Crystal record: Li2InGaO4 (P-3m1)

This crystal was derived from Cu2InAlO4 (P-3m1; itself made from CuInO2 by substitution) by replacing Al by Ga, then replacing Cu by Li.

How was it computed?
The geometry is from PBE (our DFT code, 420 eV cutoff) under symmetry constraints. Single-point runs followed with G0W0@PBEsol (VASP). Values from the machine-learned potential MACE-MPA-0 follow a separate relaxation.

Computing times, on virtual CPUs of a shared Intel Xeon (Granite Rapids) server
Method | k-points | One run
PBE (our DFT code) | 10×10×2 | 14 s on 1 CPU
r2SCAN (GPAW) | 10×10×2 | not given
HSEsol (VASP) | 6×6×1 | not given
G0W0@PBEsol (VASP) | 5×5×1 | not given
MACE-MPA-0 | n/a | under 1 s on 1 CPU
One run is the wall time to compute the 8-atom cell from scratch, at fixed geometry with those k-points, plus any analysis of its bands, orbitals and charges, which differs between methods.

A machine-learned potential finds that this structure, once disturbed, distorts and gains at least 105 meV per atom. The G0W0@PBEsol gap is rough, as its k-mesh is coarse.

What does the calculation predict?
Property | PBE | G0W0@PBEsol | MACE-MPA-0
Band gap (eV) | 2.05 | 3.54 | n/a
Formation energy (eV/atom) | −1.656 | n/a | −1.787
Volume per atom (Å³) | 12.53 | n/a | 12.64
Harmonic-mean electron mass (m_e) | 0.316 | n/a | n/a

In PBE the gap is direct; the valence edge is mainly O p; the conduction edge is mainly Li s and O s.

What is known of its stability?
At 0 K, PBE finds it unstable, with imaginary vibration at the zone centre (down to 147i cm⁻¹).

Where are the atoms?
data_Li2InGaO4
_symmetry_space_group_name_H-M 'P-3m1'
_symmetry_Int_Tables_number 164
_cell_length_a 3.181
_cell_length_b 3.181
_cell_length_c 11.446
_cell_angle_alpha 90
_cell_angle_beta 90
_cell_angle_gamma 120
loop_
_atom_site_label
_atom_site_fract_x
_atom_site_fract_y
_atom_site_fract_z
O1 0.3333 0.6667 0.1034
O2 0.3333 0.6667 0.4132
Ga1 0 0 0.5
Li1 0.3333 0.6667 0.2578
In1 0 0 0

In has 6 O at 2.18 Å; Ga has 6 O at 2.09 Å.